Al4NPAs2 (P-42m)

This crystal was built from Ga4NPAs2 (Amm2; itself made from GaAs by substitution) by rearranging the N and P atoms into a pattern of space group Imm2, then replacing Ga by Al.

PBEsol: plane-wave DFT (VASP), gave the structure
PET-OMat-S: machine-learned potential, relaxed for itself
r2SCAN: meta-GGA DFT (VASP), at the PBEsol geometry

Computing times, on virtual CPUs of a shared server
Method | k-points | One run
PBEsol (VASP) | 7×7×7 | 79 s on 1 CPU
r2SCAN (VASP) | 7×7×7 | 3.6 min on 1 CPU
PET-OMat-S | n/a | 1.2 s on 1 CPU
One run is the wall time to compute the 8-atom cell from scratch, at fixed geometry with those k-points, plus any analysis of its bands, orbitals and charges, which differs between methods.

The density of states is a broadened average over interpolated bands, and can be 20% or more from the value at the Fermi level itself. The orbitals' densities at the program's own Fermi level add up to more than the PBEsol density of states. Two such values in three are over 10% too low, and some by half. The formation energy's elemental references include orthorhombic P.

The crystal is tetragonal (P-42m). Its primitive cell in JSON:
{"lattice_angstrom": [[3.7308, 3.7308, 0.0], [-3.7308, 3.7308, 0.0], [0.0, 0.0, 5.2854]], "species": ["N", "P", "Al", "Al", "Al", "Al", "As", "As"], "fractional": [[0.25, 0.75, 0.75], [0.75, 0.25, 0.75], [0.0285, 0.9715, 0.963], [0.4715, 0.5285, 0.963], [0.0285, 0.5285, 0.537], [0.4715, 0.9715, 0.537], [0.75, 0.75, 0.25], [0.25, 0.25, 0.25]]}

Property | Method and value
Band gap (eV) | PBEsol gives 0.00, r2SCAN gives 0.25
Formation energy (eV/atom) | PBEsol gives −0.527, PET-OMat-S gives −0.554
Volume per atom (Å³) | PBEsol gives 18.39, PET-OMat-S gives 18.85
Bulk modulus (GPa) | PET-OMat-S gives 88
Density of states at E_F (states/eV per atom) | PBEsol gives 0.03

It has no band gap in PBEsol.

At 0 K, PET-OMat-S finds no imaginary vibration in a supercell of 64 atoms.